Ba3SrAg4P2As2 (Cm)

This crystal was derived from Sr2Au2PAs (P-6m2) by replacing Au by Ag, then replacing 75% of the Sr by Ba in an ordered pattern.

We optimised the atoms and lattice with plane-wave r2SCAN in our DFT code, keeping the symmetry. We then ran the hybrid HSE06 (VASP) on the result. For comparison we relaxed it with PBEsol (our DFT code).

Computing times, on virtual CPUs of a shared AMD EPYC server
Method | k-points | One run
r2SCAN (our DFT code) | 6×6×6 | 3.7 min on 2 CPUs
PBEsol (our DFT code) | 6×6×6 | 2.9 min on 2 CPUs
HSE06 (VASP) | 3×3×3 | not given
One run is the wall time to compute the 12-atom cell from scratch, at fixed geometry with those k-points, plus any analysis of its bands, orbitals and charges, which differs between methods.

The formation energy's elemental references include orthorhombic P.

Monoclinic, Cm (No. 8), with a = 19.318 Å, b = 4.545 Å, c = 7.877 Å, β = 114.1°
P 2a (0.5013, 0, 0.171), 2a (0.0036, 0, 0.667)
As 2a (0.2464, 0, 0.582), 2a (0.7489, 0, 0.080)
Ba 2a (0.1232, 0, 0.123), 2a (0.3766, 0, 0.376), 2a (0.8767, 0, 0.878)
Sr 2a (0.6235, 0, 0.623)
Ag 2a (0.0040, 0, 0.340), 2a (0.5032, 0, 0.833), 2a (0.7467, 0, 0.415), 2a (0.2460, 0, 0.912)

At 0 K, r2SCAN finds no imaginary vibration at the zone centre. Its r2SCAN energy of mixing from Sr2Ag2PAs and Ba2Ag2PAs in the P-6m2 structure is +5 meV/atom.

Property | Method and value
Band gap (eV) | r2SCAN gives 0.45, HSE06 gives 0.76, PBEsol gives 0.10
Formation energy (eV/atom) | r2SCAN gives −0.908, PBEsol gives −0.789
Volume per atom (Å³) | r2SCAN gives 26.31, PBEsol gives 25.24
Bulk modulus (GPa) | PBEsol gives 56
Harmonic-mean hole mass (m_e) | r2SCAN gives 0.09
Shear modulus (GPa) | PBEsol gives 34

In r2SCAN the gap is nearly direct in this ordered cell.